Relaxed structures: SrCaNF

Films of SrCaNF with (11-20) faces were cut to different thicknesses. Each has the bulk's composition, and bare surfaces. The in-plane lattice was held at the bulk's, and all atoms relaxed.

SrCaNF (R3m), relaxed in HSE06:
{"group": "R3m", "cell": {"a": 3.645, "c": 17.943}, "sites": [["Ca", "3a", 0, 0, 0.5201], ["F", "3a", 0, 0, 0.7615], ["N", "3a", 0, 0, 0.2538], ["Sr", "3a", 0, 0, 0.9987]]}

SrCaNF (R3m), relaxed in r2SCAN+SOC:
{"group": "R3m", "cell": {"a": 3.644, "c": 17.792}, "sites": [["Ca", "3a", 0, 0, 0.5192], ["F", "3a", 0, 0, 0.7618], ["N", "3a", 0, 0, 0.2535], ["Sr", "3a", 0, 0, 0.9997]]}

The (11-20) surface of SrCaNF (R3m), 5.4 Å film, relaxed in HSE06:
12
Lattice="6.3441 0.0037 0 -2.0972 5.954 0 0 0 16.6128" pbc="T T F"
Sr 5.026 3.224 6.435
Ca 3.542 0.037 6.706
N 3.141 4.532 6.663
F 1.604 1.257 6.755
Sr 0.033 0.122 8.306
N 4.389 1.657 8.306
Ca 2.342 3.026 8.306
F 0.147 4.525 8.306
Ca 3.542 0.037 9.907
F 1.604 1.257 9.857
N 3.141 4.532 9.949
Sr 5.026 3.224 10.178

The (11-20) surface of SrCaNF (R3m), 5.4 Å film, relaxed in PBEsol:
12
Lattice="6.2784 0 0 -2.079 5.9022 0 0 0 16.6128" pbc="T T F"
Sr 5.001 3.176 6.45
Ca 3.489 0.033 6.709
N 3.112 4.489 6.689
F 1.576 1.27 6.762
Sr 0.043 0.119 8.306
N 4.333 1.632 8.306
Ca 2.301 2.997 8.306
F 0.141 4.479 8.306
Ca 3.489 0.033 9.904
F 1.576 1.27 9.85
N 3.112 4.489 9.924
Sr 5.001 3.176 10.162

The (11-20) surface of SrCaNF (R3m), 5.4 Å film, relaxed in r2SCAN:
12
Lattice="6.292 -0.0143 0 -2.097 5.9532 0 0 0 16.6128" pbc="T T F"
Sr 5.014 3.191 6.428
Ca 3.495 0.026 6.699
N 3.1 4.51 6.663
F 1.57 1.28 6.764
Sr 0.042 0.11 8.306
N 4.346 1.634 8.306
Ca 2.303 3.009 8.306
F 0.133 4.532 8.306
F 1.57 1.28 9.849
Ca 3.495 0.026 9.914
N 3.1 4.51 9.95
Sr 5.014 3.191 10.184

The (11-20) surface of SrCaNF (R3m), 5.4 Å film, relaxed in r2SCAN+SOC:
12
Lattice="6.2925 -0.0141 0 -2.0969 5.9531 0 0 0 16.6128" pbc="T T F"
Sr 5.014 3.192 6.429
Ca 3.496 0.027 6.699
N 3.1 4.51 6.663
F 1.571 1.28 6.764
Sr 0.042 0.11 8.306
N 4.347 1.635 8.306
Ca 2.304 3.009 8.306
F 0.133 4.532 8.306
F 1.571 1.28 9.849
Ca 3.496 0.027 9.913
N 3.1 4.51 9.95
Sr 5.014 3.192 10.184

The (11-20) surface of SrCaNF (R3m), 7.2 Å film, relaxed in HSE06:
16
Lattice="6.3441 0.0037 0 -2.0972 5.954 0 0 0 18.4193" pbc="T T F"
Sr 5.215 3.018 6.427
N 3.336 4.508 6.724
Ca 1.529 5.808 6.677
F 1.039 1.816 6.97
N 4.288 1.481 8.105
F 0.19 4.534 8.077
Ca 2.493 3.026 8.236
Sr 0.055 0.049 8.313
Sr -0.993 3.026 10.106
Ca 3.542 0.049 10.183
F 1.238 1.557 10.342
N 3.239 4.458 10.314
F -0.009 4.793 11.449
N 4.384 1.531 11.696
Ca 2.577 2.831 11.742
Sr 6.264 0.041 11.992

The (11-20) surface of SrCaNF (R3m), 7.2 Å film, relaxed in PBEsol:
16
Lattice="6.2784 0 0 -2.079 5.9022 0 0 0 18.4193" pbc="T T F"
Sr 5.174 2.989 6.439
Ca 1.49 5.763 6.684
N 3.291 4.468 6.766
F 1.034 1.79 6.971
N 4.245 1.469 8.109
F 0.193 4.481 8.09
Sr 0.069 0.053 8.331
Ca 2.449 2.998 8.256
Sr -0.971 3.005 10.088
Ca 3.488 0.047 10.163
F 1.232 1.53 10.329
N 3.206 4.42 10.31
F -0.006 4.741 11.448
N 4.33 1.516 11.653
Ca 2.53 2.812 11.736
Sr 6.213 0.038 11.98

The (11-20) surface of SrCaNF (R3m), 7.2 Å film, relaxed in r2SCAN:
16
Lattice="6.292 -0.0143 0 -2.097 5.9532 0 0 0 18.4193" pbc="T T F"
Sr 5.18 2.997 6.413
N 3.287 4.5 6.728
Ca 1.473 5.806 6.672
F 1.035 1.804 6.958
N 4.244 1.47 8.111
F 0.19 4.506 8.105
Ca 2.446 3.025 8.247
Sr 0.072 0.051 8.323
Sr -0.976 3.028 10.096
Ca 3.495 0.049 10.172
F 1.239 1.53 10.315
N 3.195 4.447 10.308
F -0.014 4.78 11.462
N 4.336 1.523 11.691
Ca 2.522 2.83 11.748
Sr 6.228 0.02 12.006

The (11-20) surface of SrCaNF (R3m), 7.2 Å film, relaxed in r2SCAN+SOC:
16
Lattice="6.2925 -0.0141 0 -2.0969 5.9531 0 0 0 18.4193" pbc="T T F"
Sr 5.18 2.997 6.413
N 3.288 4.499 6.727
Ca 1.473 5.807 6.672
F 1.035 1.804 6.958
N 4.244 1.47 8.112
F 0.191 4.507 8.104
Ca 2.447 3.026 8.248
Sr 0.072 0.051 8.323
Sr -0.976 3.028 10.096
Ca 3.495 0.049 10.171
F 1.239 1.53 10.315
N 3.195 4.447 10.307
F -0.014 4.78 11.461
N 4.336 1.523 11.692
Ca 2.522 2.83 11.748
Sr 6.229 0.02 12.006

The (11-20) surface of SrCaNF (R3m), 9.0 Å film, relaxed in HSE06:
20
Lattice="6.3441 0.0037 0 -2.0972 5.954 0 0 0 20.2257" pbc="T T F"
Sr 5.042 3.142 6.368
N 3.179 4.53 6.653
Ca 1.394 5.945 6.742
F 1.562 1.331 6.819
F 0.133 4.462 8.106
Sr 0.02 0.064 8.226
N 4.364 1.601 8.21
Ca 2.395 3.07 8.26
Ca 3.613 0.24 10.113
F 1.38 1.478 10.113
Sr 5.229 3.095 10.113
N 3.18 4.521 10.113
Sr 0.02 0.064 11.999
N 4.364 1.601 12.015
Ca 2.395 3.07 11.966
F 0.133 4.462 12.12
F 1.562 1.331 13.406
Ca 1.394 5.945 13.484
N 3.179 4.53 13.573
Sr 5.042 3.142 13.857

The (11-20) surface of SrCaNF (R3m), 9.0 Å film, relaxed in PBEsol:
20
Lattice="6.2784 0 0 -2.079 5.9022 0 0 0 20.2257" pbc="T T F"
Sr 5.017 3.098 6.401
N 3.149 4.487 6.698
F 1.534 1.34 6.835
Ca 1.364 5.893 6.753
F 0.134 4.418 8.125
Sr 0.033 0.066 8.25
N 4.311 1.577 8.228
Ca 2.353 3.039 8.278
Ca 3.554 0.223 10.113
F 1.354 1.484 10.113
Sr 5.19 3.06 10.113
N 3.148 4.476 10.113
Ca 2.353 3.039 11.948
Sr 0.033 0.066 11.976
N 4.311 1.577 11.998
F 0.134 4.418 12.101
F 1.534 1.34 13.39
N 3.149 4.487 13.528
Ca 1.364 5.893 13.472
Sr 5.017 3.098 13.824

The (11-20) surface of SrCaNF (R3m), 9.0 Å film, relaxed in r2SCAN:
20
Lattice="6.292 -0.0143 0 -2.097 5.9532 0 0 0 20.2257" pbc="T T F"
Sr 5.036 3.112 6.369
N 3.141 4.51 6.654
Ca 1.353 5.94 6.727
F 1.522 1.353 6.821
F 0.13 4.476 8.138
Sr 0.032 0.056 8.239
N 4.319 1.577 8.212
Ca 2.356 3.054 8.262
Ca 3.553 0.202 10.113
F 1.341 1.496 10.113
Sr 5.206 3.063 10.113
N 3.139 4.498 10.113
Sr 0.032 0.056 11.987
N 4.319 1.577 12.013
Ca 2.356 3.054 11.964
F 0.13 4.476 12.088
F 1.522 1.353 13.404
Ca 1.353 5.94 13.498
N 3.141 4.51 13.572
Sr 5.036 3.112 13.857

The (11-20) surface of SrCaNF (R3m), 9.0 Å film, relaxed in r2SCAN+SOC:
20
Lattice="6.2925 -0.0141 0 -2.0969 5.9531 0 0 0 20.2257" pbc="T T F"
Sr 5.036 3.112 6.369
N 3.141 4.51 6.654
Ca 1.354 5.94 6.728
F 1.522 1.353 6.821
F 0.13 4.476 8.138
Sr 0.031 0.056 8.239
N 4.319 1.578 8.212
Ca 2.356 3.054 8.262
Ca 3.553 0.203 10.113
F 1.343 1.494 10.113
Sr 5.206 3.064 10.113
N 3.139 4.498 10.113
Sr 0.031 0.056 11.987
N 4.319 1.578 12.013
Ca 2.356 3.054 11.964
F 0.13 4.476 12.088
F 1.522 1.353 13.404
Ca 1.354 5.94 13.498
N 3.141 4.51 13.571
Sr 5.036 3.112 13.856

The (11-20) surface of SrCaNF (R3m), 10.8 Å film, relaxed in HSE06:
24
Lattice="6.3441 0.0037 0 -2.0972 5.954 0 0 0 22.0321" pbc="T T F"
Sr 5.05 3.126 6.347
N 3.181 4.519 6.664
Ca 1.381 5.932 6.735
F 1.531 1.336 6.846
N 4.349 1.59 8.147
F 0.142 4.44 8.079
Sr -0.003 0.049 8.232
Ca 2.414 3.043 8.235
Sr -1.058 3.026 10.054
Ca 3.555 0.157 10.194
F 1.293 1.622 10.234
N 3.26 4.54 10.174
Ca 2.507 3.134 11.838
F 0.245 4.599 11.799
N 4.308 1.562 11.858
Sr -0.009 0.049 11.978
Ca 3.462 0.066 13.797
Sr -1.052 3.026 13.8
N 3.301 4.567 13.885
F 1.19 1.463 13.953
F 0.482 4.313 15.186
Ca 2.429 2.955 15.297
N 4.23 1.542 15.368
Sr 6.099 0.149 15.685

The (11-20) surface of SrCaNF (R3m), 10.8 Å film, relaxed in PBEsol:
24
Lattice="6.2784 0 0 -2.079 5.9022 0 0 0 22.0321" pbc="T T F"
Sr 5.029 3.087 6.39
N 3.151 4.48 6.718
Ca 1.352 5.884 6.75
F 1.503 1.346 6.866
F 0.141 4.398 8.098
N 4.299 1.57 8.168
Sr 0.013 0.053 8.265
Ca 2.372 3.015 8.26
Sr -1.039 3 10.065
Ca 3.497 0.145 10.193
F 1.28 1.599 10.24
N 3.219 4.492 10.189
N 4.258 1.541 11.843
Ca 2.457 3.096 11.839
F 0.24 4.551 11.792
Sr 0.001 0.049 11.967
Ca 3.412 0.064 13.772
Sr -1.027 3.004 13.767
F 1.181 1.447 13.934
N 3.26 4.521 13.864
F 0.463 4.297 15.166
N 4.191 1.528 15.314
Ca 2.391 2.933 15.282
Sr 6.069 0.135 15.642

The (11-20) surface of SrCaNF (R3m), 10.8 Å film, relaxed in r2SCAN:
24
Lattice="6.292 -0.0143 0 -2.097 5.9532 0 0 0 22.0321" pbc="T T F"
Sr 5.044 3.101 6.348
N 3.147 4.505 6.666
Ca 1.342 5.931 6.718
F 1.492 1.363 6.84
N 4.306 1.571 8.148
F 0.138 4.455 8.108
Sr 0.014 0.049 8.244
Ca 2.374 3.035 8.237
Sr -1.045 3.021 10.059
Ca 3.5 0.132 10.184
F 1.275 1.598 10.218
N 3.207 4.511 10.177
Ca 2.451 3.108 11.848
F 0.227 4.575 11.814
N 4.256 1.534 11.855
Sr 0.004 0.044 11.973
Ca 3.422 0.058 13.795
Sr -1.035 3.025 13.788
F 1.186 1.478 13.924
N 3.258 4.547 13.884
F 0.444 4.34 15.192
Ca 2.39 2.954 15.314
N 4.195 1.528 15.366
Sr 6.092 0.124 15.684

The (11-20) surface of SrCaNF (R3m), 10.8 Å film, relaxed in r2SCAN+SOC:
24
Lattice="6.2925 -0.0141 0 -2.0969 5.9531 0 0 0 22.0321" pbc="T T F"
Sr 5.047 3.102 6.35
N 3.146 4.505 6.666
Ca 1.342 5.932 6.719
F 1.492 1.363 6.84
N 4.307 1.572 8.148
F 0.138 4.456 8.109
Sr 0.014 0.048 8.245
Ca 2.375 3.035 8.237
Sr -1.045 3.02 10.059
Ca 3.5 0.131 10.184
F 1.275 1.598 10.218
N 3.208 4.511 10.177
Ca 2.451 3.108 11.848
F 0.227 4.574 11.814
N 4.256 1.534 11.855
Sr 0.003 0.044 11.973
Ca 3.423 0.058 13.795
Sr -1.035 3.024 13.787
F 1.186 1.479 13.923
N 3.259 4.548 13.884
F 0.443 4.339 15.192
Ca 2.391 2.955 15.313
N 4.194 1.528 15.366
Sr 6.095 0.125 15.682
